Relaxed structures: MoGeSi

Biaxial strain was applied to MoGeSi in the (110) plane. Positive strain is tensile. The atoms and the rest of the lattice relaxed, so that the only stress is the imposed one.

MoGeSi (I4mm), -2.4% biaxial strain in the (110) plane, relaxed in PBEsol (VASP):
{"group": "Fmm2", "cell": {"a": 4.48, "b": 4.63, "c": 7.816}, "sites": [["Ge", "4a", 0, 0, 0.6654], ["Mo", "4a", 0, 0, 0.9975], ["Si", "4a", 0, 0, 0.3371]]}

MoGeSi (I4mm), -1.2% biaxial strain in the (110) plane, relaxed in PBEsol (VASP):
{"group": "Fmm2", "cell": {"a": 4.535, "b": 4.61, "c": 7.912}, "sites": [["Ge", "4a", 0, 0, 0.6652], ["Mo", "4a", 0, 0, 0.9971], ["Si", "4a", 0, 0, 0.3377]]}

MoGeSi (I4mm), +1.2% biaxial strain in the (110) plane, relaxed in PBEsol (VASP):
{"group": "Fmm2", "cell": {"a": 4.571, "b": 4.645, "c": 8.104}, "sites": [["Ge", "4a", 0, 0, 0.3354], ["Mo", "4a", 0, 0, 0.0038], ["Si", "4a", 0, 0, 0.6608]]}

MoGeSi (I4mm), +2.4% biaxial strain in the (110) plane, relaxed in PBEsol (VASP):
{"group": "Fmm2", "cell": {"a": 4.551, "b": 4.7, "c": 8.2}, "sites": [["Ge", "4a", 0, 0, 0.3357], ["Mo", "4a", 0, 0, 0.0044], ["Si", "4a", 0, 0, 0.6599]]}

MoGeSi (I4mm), +2.4% biaxial strain in the (110) plane, other dimensions held, relaxed in PBEsol (VASP):
{"group": "Fmm2", "cell": {"a": 4.59, "b": 4.7, "c": 8.2}, "sites": [["Ge", "4a", 0, 0, 0.3358], ["Mo", "4a", 0, 0, 0.0043], ["Si", "4a", 0, 0, 0.6598]]}
